Relaxed structures: Ag2ZnSnSTe3

In Ag2ZnSnSTe3, every S atom was replaced by O or Se. Each began in the structure of Ag2ZnSnSTe3, and the atoms and the lattice relaxed within its symmetry.

Ag2ZnSnSTe3 (Cm), relaxed in PBEsol+D3(BJ) (GPAW):
{"group": "Cm", "cell": {"a": 8.326, "b": 8.546, "c": 7.444, "beta": 123.69}, "sites": [["Ag", "4b", 0.0017, 0.2238, 0.9988], ["S", "2a", 0.3697, 0.5, 0.7539], ["Sn", "2a", 0.4997, 0.5, 0.5252], ["Te", "2a", 0.3999, 0, 0.7867], ["Te", "4b", 0.389, 0.2359, 0.2728], ["Zn", "2a", 0.0346, 0.5, 0.5396]]}

Ag2ZnSnSeTe3 (Cm), relaxed in PBEsol+D3(BJ) (GPAW):
{"group": "Cm", "cell": {"a": 8.483, "b": 8.605, "c": 7.546, "beta": 123.99}, "sites": [["Ag", "4b", 0.4928, 0.2633, 0.9919], ["Se", "2a", 0.1289, 0, 0.2392], ["Sn", "2a", 0.4973, 0.5, 0.4771], ["Te", "2a", 0.1027, 0.5, 0.2222], ["Te", "4b", 0.1119, 0.2626, 0.7295], ["Zn", "2a", 0.4764, 0, 0.4701]]}

Ag2ZnSnSeTe3 (Cm), relaxed in r2SCAN (VASP):
{"group": "Cm", "cell": {"a": 8.636, "b": 8.769, "c": 7.769, "beta": 123.63}, "sites": [["Ag", "4b", 0.0052, 0.2364, 0.0081], ["Se", "2a", 0.3721, 0.5, 0.7548], ["Sn", "2a", 0.0042, 0, 0.5235], ["Te", "2a", 0.3944, 0, 0.7734], ["Te", "4b", 0.3893, 0.24, 0.2757], ["Zn", "2a", 0.0255, 0.5, 0.5293]]}

Ag2ZnSnSeTe3 (Cm), held on the lattice of Ag2ZnSnSTe3, relaxed in PBEsol (VASP):
{"group": "Cm", "cell": {"a": 8.451, "b": 8.67, "c": 7.538, "beta": 123.8}, "sites": [["Ag", "4b", 0.4935, 0.2641, 0.9943], ["Se", "2a", 0.1289, 0, 0.238], ["Sn", "2a", 0.4977, 0.5, 0.4777], ["Te", "2a", 0.1019, 0.5, 0.22], ["Te", "4b", 0.1112, 0.2626, 0.7284], ["Zn", "2a", 0.4769, 0, 0.4702]]}
